Relaxed structures: Cd4S2TeSe

In Cd4S2TeSe, one Se atom in 4 was replaced by Cl or Sb. All runs used one cell of 32 atoms, in which the atoms and the lattice relaxed.

Cd4S2TeSe (Pmm2), relaxed in r2SCAN (VASP):
{"group": "Pmm2", "cell": {"a": 4.331, "b": 8.66, "c": 6.088}, "sites": [["Cd", "1a", 0, 0, 0.0024], ["Cd", "1b", 0, 0.5, 0.0399], ["Cd", "2h", 0.5, 0.2386, 0.479], ["S", "2g", 0, 0.2418, 0.2498], ["Se", "1c", 0.5, 0, 0.7505], ["Te", "1d", 0.5, 0.5, 0.7496]]}

Cl substituting for Se in Cd4S2TeSe (Pmm2), 1 in 4, relaxed in r2SCAN (VASP):
{"group": "Fmm2", "cell": {"a": 17.317, "b": 17.376, "c": 12.282}, "sites": [["Cd", "8c", 0, 0.1258, 0.6859], ["Cd", "8c", 0, 0.1315, 0.1975], ["Cd", "8d", 0.1206, 0, 0.4295], ["Cd", "8d", 0.1239, 0, 0.9184], ["Cd", "16e", 0.1201, 0.2495, 0.4262], ["Cd", "16e", 0.2492, 0.1259, 0.7078], ["Cl", "4a", 0, 0, 0.0635], ["S", "16e", 0.1196, 0.1256, 0.8121], ["S", "16e", 0.1219, 0.1238, 0.313], ["Se", "4a", 0, 0, 0.5624], ["Se", "8c", 0, 0.2484, 0.0608], ["Te", "8b", 0.25, 0.25, 0.0625], ["Te", "8d", 0.2473, 0, 0.0644]]}

Cl substituting for Se in Cd4S2TeSe (Pmm2), 1 in 4, relaxed in PBEsol (VASP):
{"group": "Fmm2", "cell": {"a": 17.155, "b": 17.207, "c": 12.187}, "sites": [["Cd", "8c", 0, 0.1258, 0.686], ["Cd", "8c", 0, 0.1312, 0.1973], ["Cd", "8d", 0.1208, 0, 0.4294], ["Cd", "8d", 0.1238, 0, 0.9189], ["Cd", "16e", 0.1202, 0.2494, 0.4261], ["Cd", "16e", 0.2491, 0.1259, 0.7078], ["Cl", "4a", 0, 0, 0.0635], ["S", "16e", 0.1196, 0.1257, 0.8121], ["S", "16e", 0.122, 0.1238, 0.3129], ["Se", "4a", 0, 0, 0.5623], ["Se", "8c", 0, 0.2484, 0.0607], ["Te", "8b", 0.25, 0.25, 0.0625], ["Te", "8d", 0.2475, 0, 0.0645]]}

Sb substituting for Se in Cd4S2TeSe (Pmm2), 1 in 4, spin-polarized, relaxed in r2SCAN (VASP):
{"group": "Fmm2", "cell": {"a": 17.07, "b": 17.458, "c": 12.406}, "sites": [["Cd", "8c", 0, 0.1253, 0.3085], ["Cd", "8c", 0, 0.129, 0.8218], ["Cd", "8d", 0.1158, 0, 0.5357], ["Cd", "8d", 0.1221, 0, 0.0538], ["Cd", "16e", 0.1196, 0.2473, 0.5536], ["Cd", "16e", 0.2469, 0.1253, 0.8302], ["S", "16e", 0.1218, 0.1266, 0.4323], ["S", "16e", 0.1225, 0.1267, 0.9453], ["Sb", "4a", 0, 0, 0.6962], ["Se", "4a", 0, 0, 0.1871], ["Se", "8c", 0, 0.25, 0.1891], ["Te", "8b", 0.25, 0.25, 0.1895], ["Te", "8d", 0.2424, 0, 0.6872]]}

Sb substituting for Se in Cd4S2TeSe (Pmm2), 1 in 4, spin-polarized, relaxed in PBEsol (VASP):
{"group": "Fmm2", "cell": {"a": 16.896, "b": 17.287, "c": 12.316}, "sites": [["Cd", "8c", 0, 0.1253, 0.4409], ["Cd", "8c", 0, 0.1287, 0.9284], ["Cd", "8d", 0.1153, 0, 0.2137], ["Cd", "8d", 0.1223, 0, 0.6962], ["Cd", "16e", 0.1197, 0.2473, 0.1967], ["Cd", "16e", 0.2468, 0.1252, 0.9199], ["S", "16e", 0.122, 0.1265, 0.3176], ["S", "16e", 0.1224, 0.1266, 0.8048], ["Sb", "4a", 0, 0, 0.0543], ["Se", "4a", 0, 0, 0.5626], ["Se", "8c", 0, 0.2499, 0.0609], ["Te", "8b", 0.25, 0.25, 0.0605], ["Te", "8d", 0.2423, 0, 0.0628]]}
